Relaxed structures from a DFT study of interstitial Zn in BN (P63/mmc)

They can include metastable forms and reference structures, such as a clean host or a free molecule. Learned potentials proposed many of the starting structures, and made any amorphous part.

A periodic cell (B48N48Zn, charge +2), relaxed in r2SCAN+rVV10 with forces of up to 0.15 eV/Å left:
97
Lattice="3.7508 -6.4965 6.5286 -7.5016 0 6.5286 -5.001 -8.662 0" pbc="T T T"
N -6.247 -7.945 1.728
N -3.752 -7.946 1.741
B -2.477 -7.21 1.692
N -2.5 -5.778 1.683
B -1.245 -5.059 1.655
B -3.744 -5.048 1.721
N -3.75 -3.612 1.701
N -1.249 -3.612 1.681
B -2.503 -2.9 1.73
B 0.002 -2.915 1.682
N 0.001 -1.442 1.728
B -3.713 -9.404 1.834
B -4.996 -7.183 1.836
N -5.001 -5.768 1.769
N -2.51 -1.452 1.791
B -1.283 -0.746 1.853
B -3.758 -12.258 4.849
B -0.015 -5.773 4.843
N 1.239 -5.044 4.767
B -6.245 -3.618 4.839
N -5.002 -11.545 4.902
N -2.502 -11.547 4.884
B -7.498 -10.108 4.933
B -5.002 -10.103 4.935
B -2.502 -10.099 4.92
N -8.752 -9.383 4.904
N -6.251 -9.382 4.931
N -3.751 -9.382 4.923
N -1.25 -9.382 4.924
B -8.742 -7.94 4.864
B -6.25 -7.938 4.935
B -3.75 -7.938 4.941
B -1.257 -7.94 4.916
N -7.501 -7.217 4.898
N -5.001 -7.217 4.926
N -2.501 -7.217 4.93
N -0.001 -7.216 4.874
B -7.501 -5.774 4.878
B -5 -5.773 4.923
B -2.503 -5.774 4.928
N -6.251 -5.053 4.888
N -3.751 -5.052 4.931
N -1.252 -5.051 4.901
B -3.747 -3.612 4.923
B -1.252 -3.608 4.915
N -5.001 -2.887 4.886
N -2.501 -2.886 4.936
B -4.98 -1.456 4.874
Zn 3.705 -6.534 6.535
N -6.251 -12.274 8.141
B -5.005 -11.548 8.148
N -5.001 -10.109 8.136
B -6.248 -9.386 8.138
B -3.753 -9.386 8.15
N -6.251 -7.943 8.138
B -5.002 -7.222 8.133
N -7.502 -5.778 8.146
B -6.251 -5.06 8.148
B -3.751 -5.057 8.144
B -3.772 -13.704 8.206
N -3.75 -12.274 8.182
B -7.5 -11.552 8.153
B -2.506 -11.542 8.224
N -7.499 -10.109 8.162
N -2.502 -10.107 8.184
B -8.737 -9.387 8.215
B -1.252 -9.386 8.207
N -8.751 -7.944 8.189
N -3.751 -7.942 8.154
N -1.251 -7.943 8.198
B -7.496 -7.22 8.151
B -2.501 -7.221 8.157
B -0.011 -7.219 8.24
N -5.002 -5.778 8.151
N -2.501 -5.778 8.161
N 0 -5.778 8.193
B -1.254 -5.052 8.157
N -6.251 -3.612 8.178
N -3.75 -3.614 8.166
B -4.994 -2.9 8.21
N -9.991 -10.115 8.285
B -7.471 -14.416 11.247
B -3.75 -7.978 11.219
B -5.036 -5.75 11.222
N -8.754 -13.716 11.337
N -6.243 -13.709 11.321
B -5.008 -10.112 11.348
N -3.751 -9.393 11.286
N -4.998 -7.214 11.328
N -2.505 -7.216 11.346
B -6.249 -12.261 11.367
B -8.754 -12.245 11.389
N -7.503 -11.547 11.402
N -5.002 -11.548 11.385
B -7.507 -10.102 11.42
N -6.252 -9.382 11.388
B -6.276 -7.951 11.374

A periodic cell (B48N48Zn), relaxed in r2SCAN+rVV10:
97
Lattice="3.7508 -6.4965 6.5286 -7.5016 0 6.5286 -5.001 -8.662 0" pbc="T T T"
B -1.251 -5.051 1.724
N -3.745 -3.61 1.696
N -2.501 -5.776 1.798
B -3.75 -5.053 1.796
N -1.247 -3.608 1.803
B -2.496 -2.886 1.79
B -2.5 -7.217 1.903
N -5.002 -5.774 1.891
B 0.003 -2.89 1.919
N -2.496 -1.441 1.87
B -3.743 -9.389 2.09
B -5.003 -7.206 2.107
B -1.256 -0.726 2.095
N -6.27 -7.927 2.171
N -3.738 -7.931 2.16
N 0.002 -1.468 2.205
B -4.998 -1.441 4.639
N 1.254 -5.053 4.681
B -3.747 -12.276 4.844
N -2.496 -11.554 4.833
N -8.758 -9.381 4.83
B -8.759 -7.937 4.833
N 0.004 -7.217 4.767
B 0.003 -5.774 4.793
B -6.255 -3.603 4.766
N -5.003 -2.881 4.775
B -2.497 -10.11 4.949
N -1.247 -9.382 4.901
B -1.245 -7.937 4.906
B -7.509 -5.769 4.915
N -1.244 -5.054 4.929
N -6.258 -5.042 4.919
B -3.755 -3.603 4.909
N -4.994 -11.557 5.001
B -7.509 -10.103 4.965
B -5.001 -10.11 5.048
B -6.26 -7.937 5.045
B -3.749 -7.939 5.05
N -7.514 -7.213 4.983
N -2.495 -7.216 5.002
B -5.006 -5.768 4.989
B -2.499 -5.772 4.975
N -3.752 -5.048 4.967
B -1.248 -3.61 4.973
N -2.501 -2.886 4.962
N -6.256 -9.384 5.063
N -3.746 -9.387 5.053
N -5.004 -7.213 5.057
Zn -7.547 -0.109 6.527
N -6.258 -7.938 8.039
N -3.746 -7.94 7.99
B -5.003 -7.215 8.001
B -2.49 -7.218 8.007
N -5.005 -5.767 8.003
N -2.494 -5.77 7.996
B -3.75 -5.045 8.012
N -6.251 -12.269 8.098
B -7.504 -11.544 8.088
B -4.998 -11.549 8.144
N -7.509 -10.101 8.122
N -5 -10.105 8.082
N -2.494 -10.11 8.127
B -6.255 -9.382 8.07
B -3.746 -9.385 8.058
B -1.242 -9.384 8.134
N -1.235 -7.94 8.069
B -7.508 -7.217 8.133
N -7.505 -5.772 8.15
B -1.242 -5.051 8.094
B -6.255 -5.045 8.114
N -3.758 -3.6 8.069
B -8.758 -9.381 8.249
B 0.01 -7.217 8.227
N 0.008 -5.773 8.227
N -6.255 -3.603 8.247
B -5.004 -2.881 8.228
N -3.75 -12.271 8.276
B -2.498 -11.549 8.277
N -8.759 -7.937 8.261
B -3.753 -13.711 8.413
N -10.007 -10.102 8.379
N -5.021 -7.224 10.845
N -8.752 -13.695 10.91
B -3.751 -7.945 10.937
N -2.478 -7.223 10.878
B -7.492 -14.429 10.97
B -5.011 -5.768 10.968
N -3.751 -9.379 11.142
B -6.256 -7.938 11.114
N -6.255 -13.714 11.202
B -8.753 -12.268 11.175
B -5.003 -10.1 11.242
N -6.252 -9.378 11.235
B -6.254 -12.269 11.278
N -7.504 -11.547 11.274
B -7.502 -10.103 11.329
N -5.006 -11.542 11.357

A periodic cell (B48N48Zn, charge -2), relaxed in r2SCAN+rVV10 with forces of up to 0.26 eV/Å left:
97
Lattice="3.7508 -6.4965 6.5286 -7.5016 0 6.5286 -5.001 -8.662 0" pbc="T T T"
B -3.817 -9.33 1.551
N -3.747 -3.614 1.718
B -3.747 -5.056 1.838
B -1.249 -5.053 1.781
N -1.252 -3.615 1.843
B -2.497 -2.89 1.818
B -2.513 -7.222 1.939
N -5.002 -5.765 1.945
N -2.497 -5.77 1.863
B -0.004 -2.871 1.899
N -2.512 -1.449 1.905
B -4.981 -7.208 2.144
N -0.016 -1.468 2.128
B -1.253 -0.746 2.103
N -6.26 -7.936 2.189
N -3.73 -7.911 2.191
B -5.022 -1.43 4.666
N -2.495 -11.554 4.823
N -8.769 -9.378 4.831
N -1.249 -9.383 4.85
B -8.763 -7.932 4.817
N 0.007 -7.221 4.82
B -6.262 -3.603 4.777
N -5.012 -2.878 4.793
B -3.746 -12.296 4.885
B -2.501 -10.115 4.89
B -1.24 -7.936 4.904
B -7.512 -5.77 4.914
B 0.025 -5.767 4.873
N 1.257 -5.058 4.857
N -6.26 -5.043 4.93
B -3.762 -3.599 4.924
N -5 -11.553 4.987
B -7.517 -10.099 4.954
B -5.003 -10.109 4.988
N -6.263 -9.381 5.028
N -3.751 -9.388 5.012
B -6.261 -7.936 5.018
B -3.748 -7.943 4.995
N -7.517 -7.212 4.979
N -5.006 -7.214 5.041
N -2.496 -7.213 5.005
B -5.009 -5.77 4.994
B -2.498 -5.77 4.984
N -1.249 -5.05 4.953
N -3.758 -5.045 4.977
B -1.248 -3.608 4.976
N -2.509 -2.882 4.964
Zn -1.246 -15.136 6.526
N -3.745 -7.943 8.015
B -2.492 -7.22 8.036
N -5.003 -5.771 8.04
N -2.491 -5.775 8.024
N -6.244 -12.276 8.088
B -4.991 -11.559 8.133
B -7.504 -11.548 8.074
N -7.503 -10.106 8.101
N -4.996 -10.113 8.08
N -2.494 -10.113 8.13
B -6.255 -9.385 8.073
B -3.746 -9.387 8.064
B -1.241 -9.39 8.144
N -6.257 -7.942 8.053
N -1.237 -7.947 8.077
B -5.004 -7.215 8.057
B -1.235 -5.059 8.098
B -3.752 -5.047 8.064
N -3.752 -3.603 8.058
N -10.009 -10.098 8.189
B -8.777 -9.39 8.182
N -8.761 -7.936 8.242
B -7.514 -7.221 8.155
B 0.008 -7.226 8.236
N -7.501 -5.773 8.204
N 0.017 -5.78 8.222
B -6.251 -5.04 8.158
N -6.259 -3.601 8.216
B -5.007 -2.86 8.157
N -3.742 -12.279 8.265
B -2.491 -11.554 8.285
B -3.731 -13.727 8.39
B -7.5 -14.412 10.94
N -8.738 -13.688 10.897
B -3.773 -7.951 10.92
N -5.021 -7.246 10.884
N -2.494 -7.223 10.865
N -6.242 -13.707 11.143
B -8.752 -12.285 11.134
N -3.753 -9.393 11.122
B -6.239 -7.934 11.128
B -6.257 -12.266 11.232
N -7.503 -11.544 11.201
B -5.008 -10.102 11.226
N -6.257 -9.386 11.203
N -5.006 -11.545 11.341
B -7.503 -10.106 11.274
B -4.932 -5.819 11.499

A periodic cell (B48N48Zn, charge -1, net moment 1 μB), relaxed in r2SCAN+rVV10 with forces of up to 0.10 eV/Å left:
97
Lattice="3.7508 -6.4965 6.5286 -7.5016 0 6.5286 -5.001 -8.662 0" pbc="T T T"
B -3.794 -9.355 1.737
N -3.748 -3.612 1.714
N -2.498 -5.771 1.846
B -3.747 -5.053 1.828
B -1.248 -5.054 1.764
N -1.251 -3.614 1.827
B -2.498 -2.891 1.806
B -2.506 -7.217 1.924
N -5.002 -5.766 1.932
B -0.001 -2.884 1.898
N -2.507 -1.448 1.891
B -4.99 -7.202 2.133
N -0.017 -1.472 2.142
B -1.26 -0.74 2.103
N -6.261 -7.935 2.168
N -3.734 -7.913 2.175
B -5.014 -1.435 4.663
N -2.496 -11.554 4.826
N -8.767 -9.379 4.83
B -8.761 -7.934 4.82
N 0.008 -7.219 4.815
N 1.257 -5.056 4.822
B -6.258 -3.606 4.775
N -5.009 -2.879 4.788
B -3.747 -12.286 4.882
B -2.502 -10.112 4.907
N -1.252 -9.382 4.865
B -1.242 -7.936 4.907
B -7.511 -5.77 4.913
B 0.015 -5.77 4.865
N -6.259 -5.046 4.927
B -3.76 -3.602 4.92
N -5 -11.554 4.995
B -7.516 -10.101 4.958
B -5.001 -10.109 5.009
N -6.261 -9.385 5.038
N -3.75 -9.385 5.024
B -6.261 -7.939 5.03
B -3.752 -7.94 5.016
N -7.516 -7.214 4.978
N -5.009 -7.213 5.048
N -2.497 -7.217 5.006
B -5.006 -5.769 4.994
B -2.498 -5.774 4.985
N -1.248 -5.052 4.955
N -3.754 -5.046 4.976
B -1.25 -3.609 4.98
N -2.507 -2.883 4.963
Zn -1.245 -15.144 6.525
N -3.745 -7.944 8.007
B -5.002 -7.216 8.039
B -2.492 -7.219 8.024
N -5.002 -5.771 8.03
N -2.491 -5.773 8.014
B -3.751 -5.048 8.043
N -6.245 -12.273 8.089
B -4.992 -11.555 8.135
B -7.503 -11.548 8.072
N -7.505 -10.105 8.099
N -4.999 -10.11 8.08
N -2.494 -10.112 8.13
B -6.255 -9.384 8.071
B -3.746 -9.388 8.062
B -1.243 -9.386 8.143
N -6.255 -7.94 8.05
N -1.237 -7.942 8.076
B -1.238 -5.056 8.094
B -6.251 -5.045 8.144
N -3.754 -3.602 8.055
N -10.009 -10.099 8.227
B -8.768 -9.385 8.19
N -8.76 -7.936 8.244
B -7.51 -7.22 8.15
B 0.009 -7.222 8.231
N -7.502 -5.775 8.19
N 0.013 -5.777 8.222
N -6.257 -3.604 8.221
B -5.006 -2.87 8.166
N -3.744 -12.278 8.268
B -2.495 -11.551 8.283
B -3.739 -13.722 8.391
B -7.494 -14.417 10.945
N -8.736 -13.684 10.899
B -3.763 -7.955 10.927
N -5.019 -7.244 10.89
N -2.492 -7.222 10.886
B -8.751 -12.272 11.146
N -3.751 -9.39 11.128
B -6.247 -7.94 11.138
N -6.246 -13.709 11.158
B -6.256 -12.267 11.244
N -7.501 -11.542 11.221
B -5.005 -10.104 11.231
N -6.255 -9.387 11.214
N -5.006 -11.545 11.342
B -7.506 -10.102 11.29
B -4.958 -5.8 11.314

A periodic cell (B48N48Zn, charge +1, net moment 1 μB), relaxed in r2SCAN+rVV10:
97
Lattice="3.7508 -6.4965 6.5286 -7.5016 0 6.5286 -5.001 -8.662 0" pbc="T T T"
B -1.248 -5.057 1.698
N -3.748 -3.614 1.7
B -2.488 -7.216 1.833
N -5.001 -5.774 1.848
N -2.5 -5.779 1.758
B -3.747 -5.054 1.772
N -1.249 -3.613 1.752
B -2.5 -2.895 1.766
B 0.001 -2.904 1.822
N -2.504 -1.448 1.838
B -3.729 -9.398 2.002
N -6.26 -7.939 2.006
N -3.743 -7.94 2.009
B -5 -7.199 2.013
N 0.001 -1.456 2.007
B -1.271 -0.736 2.011
N 1.246 -5.049 4.723
B -4.99 -1.449 4.737
B -3.753 -12.267 4.846
B -8.751 -7.939 4.844
N 0.001 -7.218 4.821
B -0.005 -5.774 4.822
B -6.25 -3.611 4.807
N -5.002 -2.885 4.828
N -2.499 -11.55 4.852
B -2.499 -10.105 4.942
N -8.755 -9.383 4.86
N -1.249 -9.383 4.919
B -1.251 -7.939 4.921
N -7.507 -7.216 4.947
B -7.505 -5.772 4.906
N -1.248 -5.053 4.926
N -6.254 -5.048 4.916
B -3.751 -3.609 4.924
N -4.999 -11.551 4.957
B -7.504 -10.106 4.953
B -5.002 -10.107 5.003
N -6.254 -9.383 5.005
N -3.749 -9.384 5.003
B -6.255 -7.938 5
B -3.75 -7.939 5.013
N -5.003 -7.216 5.01
N -2.499 -7.217 4.982
B -5.003 -5.771 4.972
B -2.501 -5.773 4.966
N -3.752 -5.051 4.964
B -1.251 -3.609 4.953
N -2.502 -2.886 4.955
Zn 3.722 -6.526 6.537
N -6.251 -12.274 8.121
B -7.501 -11.551 8.12
N -7.504 -10.107 8.144
N -5 -10.11 8.109
B -6.252 -9.387 8.105
B -3.749 -9.389 8.101
N -6.253 -7.943 8.089
N -3.75 -7.944 8.065
N -1.245 -7.944 8.133
B -7.502 -7.221 8.149
B -5.002 -7.221 8.06
B -2.497 -7.222 8.077
N -5.003 -5.776 8.071
N -2.499 -5.777 8.071
B -6.253 -5.055 8.131
B -3.751 -5.053 8.072
B -1.249 -5.054 8.126
N -3.754 -3.609 8.116
N -3.75 -12.275 8.246
B -5.001 -11.551 8.151
N -2.498 -10.112 8.156
B -8.747 -9.386 8.245
B -1.247 -9.388 8.17
N -8.754 -7.943 8.245
B -0.002 -7.221 8.241
N -7.503 -5.777 8.153
N 0.002 -5.777 8.224
N -6.253 -3.61 8.222
B -5 -2.892 8.226
B -3.763 -13.71 8.343
B -2.502 -11.549 8.264
N -9.999 -10.111 8.346
B -7.483 -14.423 11.076
N -8.753 -13.704 11.073
B -3.751 -7.962 11.054
N -5.009 -7.22 11.056
N -2.492 -7.221 11.073
B -5.023 -5.76 11.069
N -3.751 -9.387 11.218
B -6.265 -7.945 11.231
N -6.249 -13.712 11.251
B -8.754 -12.257 11.257
B -6.252 -12.266 11.317
N -7.504 -11.548 11.328
B -5.005 -10.107 11.297
N -6.252 -9.381 11.31
N -5.004 -11.546 11.377
B -7.504 -10.103 11.374

A periodic cell (B48N48Zn, charge +1, net moment 1 μB), relaxed in r2SCAN+rVV10:
97
Lattice="3.7508 -6.4965 6.5286 -7.5016 0 6.5286 -5.001 -8.662 0" pbc="T T T"
B -2.502 -7.223 1.611
N -2.504 -5.779 1.623
B -1.253 -5.058 1.604
B -3.747 -9.388 1.698
N -3.754 -7.945 1.695
B -3.75 -5.059 1.704
N -1.252 -3.612 1.699
B 0.003 -2.896 1.692
B -4.993 -7.22 1.804
N -5.001 -5.782 1.751
N -3.751 -3.614 1.78
B -2.498 -2.909 1.847
N 0.002 -1.452 1.801
N -6.247 -7.945 1.982
N -2.498 -1.459 2.044
B -1.225 -0.736 1.993
N -0.02 -7.229 4.485
B -0.036 -5.763 4.524
N 1.235 -5.055 4.576
B -1.28 -7.955 4.666
N -1.271 -5.059 4.712
B -3.767 -12.269 4.759
N -2.518 -11.558 4.82
B -2.517 -10.113 4.842
N -1.265 -9.39 4.755
N -2.515 -7.23 4.792
B -2.522 -5.786 4.81
N -5.016 -11.561 4.871
N -3.764 -9.395 4.915
B -3.767 -7.951 4.908
N -3.764 -5.066 4.928
B -6.264 -3.62 4.941
B -1.268 -3.616 4.86
B -7.518 -10.119 5.022
B -5.015 -10.116 4.953
N -8.768 -9.392 5.026
N -6.266 -9.396 5.016
B -6.265 -7.95 5.021
B -8.77 -7.947 5.021
N -7.517 -7.226 5.023
N -5.014 -7.229 4.979
B -7.517 -5.782 4.983
B -5.016 -5.786 4.967
N -6.266 -5.061 4.974
B -3.767 -3.622 4.967
N -5.016 -2.896 4.978
N -2.514 -2.902 4.976
B -5.019 -1.454 4.984
Zn 0.996 -6.655 6.549
N -10.005 -10.11 8.137
N -7.501 -10.113 8.11
B -8.752 -9.391 8.103
B -6.251 -9.39 8.102
N -8.756 -7.947 8.083
N -6.251 -7.945 8.067
B -7.505 -7.223 8.058
B -4.998 -7.224 8.086
N -7.503 -5.777 8.071
N -4.998 -5.78 8.083
B -6.25 -5.056 8.075
B -3.748 -5.058 8.146
N -6.252 -3.612 8.118
N -3.749 -3.617 8.134
B -4.999 -2.892 8.124
B -7.501 -11.555 8.16
N -5 -10.113 8.16
N -2.499 -10.114 8.247
B -3.749 -9.392 8.185
N -3.747 -7.948 8.154
N -6.25 -12.278 8.264
B -5.002 -11.551 8.268
B -2.498 -11.555 8.3
B -1.253 -9.396 8.328
B -2.506 -7.225 8.276
N -2.496 -5.782 8.26
N -3.752 -12.275 8.375
N -1.258 -7.95 8.427
B -1.262 -5.05 8.373
B -3.745 -13.699 8.544
B -0.024 -7.239 8.605
N -0.006 -5.776 8.576
B -6.257 -7.974 11.037
N -5.008 -7.227 11.108
B -4.998 -5.77 11.121
N -6.263 -9.399 11.203
N -8.765 -13.723 11.302
B -8.769 -12.277 11.348
B -7.519 -10.118 11.287
B -5.013 -10.119 11.347
B -3.757 -7.956 11.306
B -7.515 -14.445 11.416
N -7.52 -11.556 11.386
N -3.765 -9.392 11.38
N -2.52 -7.227 11.429
N -6.271 -13.721 11.5
B -6.269 -12.277 11.45
N -5.017 -11.556 11.455

A periodic cell (B48N48Zn), relaxed in r2SCAN+rVV10 with forces of up to 0.18 eV/Å left:
97
Lattice="3.7508 -6.4965 6.5286 -7.5016 0 6.5286 -5.001 -8.662 0" pbc="T T T"
B -3.77 -9.374 1.515
N -6.28 -7.926 1.529
N -3.771 -7.928 1.459
B -5.026 -7.202 1.487
B -2.514 -7.206 1.477
N -5.03 -5.753 1.509
N -2.521 -5.758 1.475
B -3.775 -5.033 1.515
N -0.023 -1.433 1.546
B -1.268 -5.04 1.556
N -3.782 -3.589 1.6
N -1.274 -3.596 1.574
B -2.527 -2.872 1.595
B -0.02 -2.877 1.599
N -2.53 -1.428 1.629
B -1.276 -0.708 1.555
N -2.478 -7.239 4.268
B -3.756 -7.962 4.389
N -5.032 -7.236 4.354
B -2.5 -5.788 4.447
B -5.021 -5.789 4.51
N -3.759 -5.067 4.498
N -3.758 -9.402 4.551
B -6.265 -7.957 4.616
B -1.251 -7.958 4.576
B -5.009 -10.121 4.685
B -2.512 -10.122 4.71
N -6.259 -9.399 4.715
N -1.261 -9.397 4.726
N -1.26 -5.071 4.666
B -3.759 -3.632 4.737
N -5.012 -11.563 4.802
B -7.508 -10.123 4.831
N -7.506 -7.239 4.805
N -0.015 -7.236 4.795
B -7.508 -5.796 4.841
B -0.013 -5.792 4.804
N -6.255 -5.075 4.758
B -1.26 -3.627 4.756
N -2.51 -2.907 4.789
B -3.764 -12.286 4.88
N -2.514 -11.559 4.879
N -8.756 -9.404 4.941
B -8.756 -7.958 4.935
B -6.257 -3.635 4.913
N -5.004 -2.915 4.906
N 1.231 -5.068 4.953
B -5.005 -1.469 4.992
N -6.256 -0.743 5.074
Zn -3.577 -6.997 6.533
N -8.758 -7.928 8.044
N -10.018 -10.098 8.096
B -8.766 -9.372 8.108
B -3.777 -13.699 8.164
N -3.775 -12.254 8.191
B -2.526 -11.525 8.168
N -7.518 -10.094 8.209
B -7.512 -7.205 8.198
N -7.517 -5.763 8.187
N -6.271 -3.6 8.221
B -5.019 -2.877 8.223
N -6.274 -12.26 8.329
B -7.523 -11.537 8.3
B -5.023 -11.535 8.286
N -2.527 -10.085 8.334
B -6.271 -9.372 8.331
B -1.274 -9.366 8.319
B -0.024 -7.204 8.309
N -0.026 -5.759 8.298
B -6.271 -5.041 8.334
N -5.021 -10.091 8.378
N -6.27 -7.927 8.389
B -1.27 -5.039 8.443
N -3.772 -3.599 8.357
B -3.773 -9.376 8.534
N -1.268 -7.927 8.48
B -5.029 -7.215 8.619
N -5.033 -5.758 8.584
B -3.774 -5.03 8.573
B -2.516 -7.211 8.675
N -2.514 -5.749 8.682
N -3.781 -7.952 8.83
B -7.516 -10.119 11.417
N -6.257 -13.733 11.541
B -8.766 -12.285 11.498
B -6.26 -12.288 11.512
N -7.513 -11.563 11.485
N -5.006 -11.57 11.481
B -5.01 -10.126 11.523
N -6.263 -9.401 11.49
B -6.27 -7.957 11.486
B -7.511 -14.455 11.585
N -8.766 -13.728 11.579
N -3.755 -9.411 11.568
B -3.762 -7.962 11.593
N -5.019 -7.236 11.6
B -5.019 -5.791 11.565

A periodic cell (B48N48Zn), relaxed in r2SCAN+rVV10 with forces of up to 0.11 eV/Å left:
97
Lattice="3.7508 -6.4965 6.5286 -7.5016 0 6.5286 -5.001 -8.662 0" pbc="T T T"
N -6.22 -7.912 1.512
N -4.977 -5.746 1.549
B -4.971 -7.189 1.591
B -1.224 -0.69 1.641
B -3.72 -9.356 1.697
N -3.723 -7.912 1.698
B -3.73 -5.026 1.701
N -3.73 -3.581 1.693
B -2.477 -2.855 1.738
N -2.477 -1.41 1.66
N 0.027 -1.413 1.713
B -2.471 -7.191 1.753
N -2.479 -5.748 1.806
B -1.22 -5.028 1.805
N -1.224 -3.579 1.805
B 0.03 -2.857 1.765
N -4.997 -11.528 4.716
B -5.001 -10.081 4.749
B -3.741 -12.253 4.751
N -2.485 -11.529 4.776
B -7.505 -10.081 4.835
B -2.491 -10.086 4.792
N -6.257 -9.354 4.797
N -3.744 -9.361 4.751
B -3.75 -7.919 4.825
N -2.497 -7.199 4.83
B -2.501 -5.754 4.833
B 0.005 -5.76 4.799
N -1.248 -5.035 4.782
N 1.258 -5.039 4.78
B -1.25 -3.588 4.758
N -2.506 -2.865 4.792
N -8.755 -9.359 4.941
N -1.237 -9.369 4.882
B -1.245 -7.924 4.858
N -5.003 -7.196 4.925
N 0.008 -7.206 4.873
N -3.756 -5.034 4.906
B -3.754 -3.589 4.899
B -6.255 -7.917 4.959
B -5.006 -5.755 5.024
N -5.006 -2.87 5.002
B -5.003 -1.425 4.981
B 0.003 -10.087 5.076
B -8.753 -7.923 5.108
N -10.002 -7.198 5.183
N -7.5 -7.203 5.182
B -6.247 -3.589 5.191
N -6.247 -5.035 5.253
N -7.501 -2.867 5.272
B -7.495 -5.768 5.389
N -8.76 -5.041 5.632
N -3.69 -12.26 7.583
N -4.973 -10.046 7.588
N -6.24 -12.251 7.658
B -4.967 -11.519 7.65
B -3.708 -13.689 7.832
B -2.463 -11.528 7.836
B -3.723 -9.346 7.807
B -1.223 -5.022 7.849
B -7.471 -11.523 7.882
N -2.475 -10.08 7.899
B -6.216 -9.35 7.869
N 0.035 -5.74 7.915
N -7.466 -10.076 7.966
N -3.717 -7.913 7.99
B -2.468 -7.187 8.036
N -2.468 -5.743 8.007
B -8.714 -9.357 8.145
B -1.227 -9.359 8.083
N -6.216 -7.919 8.094
N -1.221 -7.912 8.078
B -4.965 -7.193 8.095
B 0.028 -7.181 8.077
B -3.717 -5.023 8.088
N -3.716 -3.578 8.064
N -9.967 -10.078 8.191
N -8.717 -7.915 8.246
B -7.462 -7.196 8.24
N -4.963 -5.751 8.195
B -4.966 -2.86 8.181
N -7.464 -5.753 8.333
B -6.213 -5.028 8.277
N -6.218 -3.582 8.271
Zn -4.768 -11.398 9.837
B -4.996 -5.76 11.404
N -8.745 -13.696 11.459
B -8.743 -12.252 11.459
B -6.248 -7.926 11.535
N -4.997 -7.205 11.507
N -2.501 -7.2 11.539
B -7.499 -14.416 11.556
B -3.75 -7.925 11.607
N -7.497 -11.532 11.663
N -6.252 -9.364 11.727
B -6.261 -12.257 11.874
B -5.007 -10.079 11.921

A periodic cell (B48N48Zn, charge -1, net moment 1 μB), relaxed in r2SCAN+rVV10 with forces of up to 0.17 eV/Å left:
97
Lattice="3.7508 -6.4965 6.5286 -7.5016 0 6.5286 -5.001 -8.662 0" pbc="T T T"
B -2.501 -7.26 1.609
N -2.506 -5.815 1.593
B -1.254 -5.089 1.553
N -1.256 -3.639 1.58
B 0 -2.924 1.579
B -3.749 -9.425 1.662
N -3.746 -7.983 1.712
B -3.757 -5.096 1.703
N -3.75 -3.647 1.728
B -2.502 -2.914 1.722
N 0.002 -1.485 1.702
N -5.001 -5.818 1.835
B -4.997 -7.27 1.893
N -2.501 -1.476 1.905
B -1.235 -0.758 1.921
N -6.21 -7.999 2.113
N 1.293 -5.058 4.239
N 0.006 -7.28 4.439
B -3.725 -12.299 4.506
N -1.276 -5.061 4.485
B -1.231 -7.968 4.646
B 0.014 -5.8 4.606
N -4.986 -11.583 4.675
N -2.485 -11.57 4.676
B -2.492 -5.788 4.699
B -1.252 -3.639 4.667
B -2.488 -10.131 4.779
N -1.238 -9.412 4.766
N -2.486 -7.24 4.752
B -4.986 -10.146 4.86
N -3.738 -9.411 4.855
B -3.73 -7.962 4.882
N -3.744 -5.075 4.873
B -3.739 -3.633 4.916
N -2.49 -2.911 4.878
B -7.488 -10.134 4.995
N -6.232 -9.42 5
B -6.235 -7.97 5.022
N -4.983 -7.245 4.99
B -7.491 -5.801 5.036
B -4.988 -5.8 4.97
N -6.24 -5.074 5.019
B -6.244 -3.63 4.985
N -4.992 -2.909 4.986
B -4.994 -1.465 5.009
N -8.741 -9.413 5.07
B -8.743 -7.964 5.058
N -7.488 -7.246 5.078
Zn 0.661 -5.44 6.548
N -7.504 -5.814 8.021
N -4.991 -5.816 8.034
B -6.25 -5.093 8.037
N -6.248 -3.645 8.023
N -9.998 -10.148 8.11
B -8.745 -9.428 8.111
N -8.751 -7.984 8.083
N -6.244 -7.983 8.069
B -7.5 -7.258 8.062
B -4.994 -7.26 8.082
N -3.741 -3.654 8.138
B -4.994 -2.93 8.081
B -7.486 -11.602 8.23
N -7.494 -10.155 8.156
B -6.245 -9.426 8.162
N -3.745 -7.984 8.171
B -3.741 -5.1 8.157
N -4.998 -10.143 8.278
N -2.496 -10.144 8.329
B -3.744 -9.426 8.257
B -1.248 -9.421 8.32
B -2.5 -7.262 8.308
N -2.5 -5.819 8.338
N -6.242 -12.319 8.427
N -1.253 -7.982 8.412
B -3.749 -13.756 8.501
B -4.985 -11.58 8.48
B -2.506 -11.587 8.46
B -0.012 -7.255 8.585
B -1.255 -5.108 8.561
N -3.745 -12.275 8.665
N -5.034 -14.495 8.843
B -4.982 -5.783 11.041
B -6.253 -7.972 11.138
N -4.995 -7.234 11.172
N -8.735 -13.736 11.262
B -8.741 -12.293 11.301
N -6.24 -9.411 11.324
B -7.496 -14.456 11.45
N -7.495 -11.573 11.437
B -7.492 -10.131 11.354
B -4.994 -10.127 11.448
B -3.752 -7.953 11.373
B -6.244 -12.293 11.533
N -3.744 -9.399 11.459
N -2.497 -7.239 11.472
N -6.249 -13.736 11.583
N -4.994 -11.569 11.553
